Crystal record: TaMn3B4 (Pm)

The starting structure is that of HfIr3B4 (P63/m), with Ir replaced by Mn, and Hf replaced by Ta.

VASP relaxed the atoms and the lattice in PBE, with PBE PAW potentials (B, Mn_pv, Ta_pv), a 520 eV cutoff, Gaussian smearing of 0.1 eV and 4×4×9 k-points along the computed cell's own vectors. The spins are collinear and spin–orbit coupling is left out, so no moment has an orbital part. An atom's moment is the part within a sphere round it, so the atoms' moments needn't add up to the cell's. In a test, such moments on V to Ni lay typically 0.2 to 0.4 μB from measured ordered moments. In a test, a search of spin orders like the one below ended with antiparallel spins for three in four known antiferromagnets, and with parallel ones for seven in eight ferromagnets.

Computing times, on virtual CPUs of a shared server
Method | k-points | Work | Runs | Total CPU time
PBE (VASP) | 4×4×9 | 1 cell of 16 atoms, relaxed | 7 | 2.4 h
A total includes any relaxation, mostly from another method's geometry, and further runs for band edges, spin states, other properties or references, whose cells and meshes can differ.

The relaxed crystal lies within 0.1 Å of the higher symmetry P63/m. In a test of crystals so near a higher symmetry, about one in twenty had stopped over 1 meV per atom short of its minimum. The PBE formation energy is against the pure elements, each relaxed by the same method, and has no fitted corrections. In a test on known compounds, such values lay typically 0.05 eV per atom from measured enthalpies, and over 0.18 in one case of ten. It doesn't show whether the crystal is stable against other compounds.

The crystal is monoclinic, Pm (No. 6), with a = 7.303 Å, b = 3.134 Å, c = 7.308 Å, β = 120.0°. These and the sites are of the conventional cell, and the computed one has 16 atoms.

Element | Site | Position | Spin moment in PBE (μB)
B | 2c | 0.0015, 0.2500, 0.9998 | −0.01
B | 1a | 0.9550, 0, 0.4179 | −0.03
B | 1b | 0.5377, 1/2, 0.9560 | −0.02
B | 1b | 0.0435, 1/2, 0.5814 | 0.00
B | 1a | 0.5813, 0, 0.5375 | −0.02
B | 1a | 0.4634, 0, 0.0448 | 0.00
B | 1b | 0.4182, 1/2, 0.4628 | −0.04
Mn | 1b | 0.0761, 1/2, 0.3116 | 1.02
Mn | 1b | 0.6886, 1/2, 0.7652 | 1.01
Mn | 1a | 0.7654, 0, 0.0761 | 1.15
Mn | 1a | 0.9226, 0, 0.6880 | 0.85
Mn | 1a | 0.3117, 0, 0.2352 | 0.92
Mn | 1b | 0.2349, 1/2, 0.9237 | −1.24
Ta | 1a | 0.3323, 0, 0.6668 | −0.05
Ta | 1b | 0.6662, 1/2, 0.3332 | −0.06

Property | Method and value
Net spin moment of the 16-atom cell | PBE gives 3.47 μB
Formation energy | PBE gives −0.451 eV/atom
Volume | PBE gives 9.06 Å³ per atom

In PBE the state given has antiparallel spins that don't cancel, and no gap or one of under 0.1 eV. Its spins started with sizes of 4 μB on Mn. The crystal was first relaxed from a start with parallel spins, and two other patterns of signs were then tried at that geometry. The lower lay 2 meV per atom of Mn below the first state, so it was relaxed in its turn and is the one given. The first had parallel spins, with a net moment of 5.23 μB for this cell. So small a difference leaves the true order open. The relaxation kept the symmetry of the atoms and their starting spins. Any distortions of under 0.02 Å were then averaged out. The crystal started in the space group P63/m and ended in Pm. That change may belong to this one state at 0 K, and need not be seen in a sample.